Sc2Ni2GeSi (P-6m2)

This crystal was modelled from La2Ni2GeSi (P-6m2) by replacing La by Nd, then replacing Nd by Sc.

VASP relaxed the cell in PBEsol, with PBE PAW potentials (Si, Sc_sv, Ni, Ge_d), a 500 eV cutoff, Gaussian smearing of 0.1 eV. A copy was also relaxed with the machine-learned potential PET-OMat-S and r2SCAN (our DFT code).

Computing times, on virtual CPUs of a shared AMD EPYC server
Method | k-points | One run
PBEsol (VASP) | 10×10×5 | not given
r2SCAN+SOC (VASP) | 10×10×5 | not given
mBEEF (VASP) | 10×10×5 | not given
r2SCAN (our DFT code) | 10×10×5 | 21 s on 1 CPU
HSE06 (our DFT code) | 8×8×4 | 3.5 min on 2 CPUs
HISS (our DFT code) | 8×8×4 | 4.1 min on 2 CPUs
PET-OMat-S | n/a | under 1 s on 1 CPU
One run is the wall time to compute the 6-atom cell from scratch, at fixed geometry with those k-points, plus any analysis of its bands, orbitals and charges, which differs between methods.

The cell's proportions changed by 30% as it relaxed. A machine-learned potential finds that this structure, once disturbed, distorts and gains at least 67 meV per atom. The properties listed below are for a state with no moment on Ni. The density of states is a broadened average over interpolated bands, and can be 20% or more from the value at the Fermi level itself.

The crystal is hexagonal (P-6m2). Its primitive cell in JSON:
{"lattice_angstrom": [[4.0616, 0.0, 0.0], [-2.0308, 3.5174, 0.0], [0.0, 0.0, 6.2379]], "species": ["Si", "Ni", "Ni", "Ge", "Sc", "Sc"], "fractional": [[0.6667, 0.3333, 0.0], [0.3333, 0.6667, 0.0], [0.6667, 0.3333, 0.5], [0.3333, 0.6667, 0.5], [0.0, 0.0, 0.2481], [0.0, 0.0, 0.7519]]}

Property | PBEsol | PET-OMat-S | r2SCAN
Formation energy (eV/atom) | −0.840 | −0.778 | −0.814
Volume per atom (Å³) | 14.85 | 15.36 | 15.17
Bulk modulus (GPa) | n/a | 118 | 128
Density of states at E_F (states/eV per atom) | 0.47 | n/a | 0.44

It has no band gap in PBEsol, and the states at the Fermi level are mainly Ni d and Sc d. It has none in HSE06 or HISS either. With 14×14×6 k-points in place of 10×10×5, PBEsol gives a density of states at E_F of 0.52 states/eV per atom.

At 0 K, PBEsol in our DFT code finds it unstable, with imaginary vibration at the zone centre (down to 83i cm⁻¹).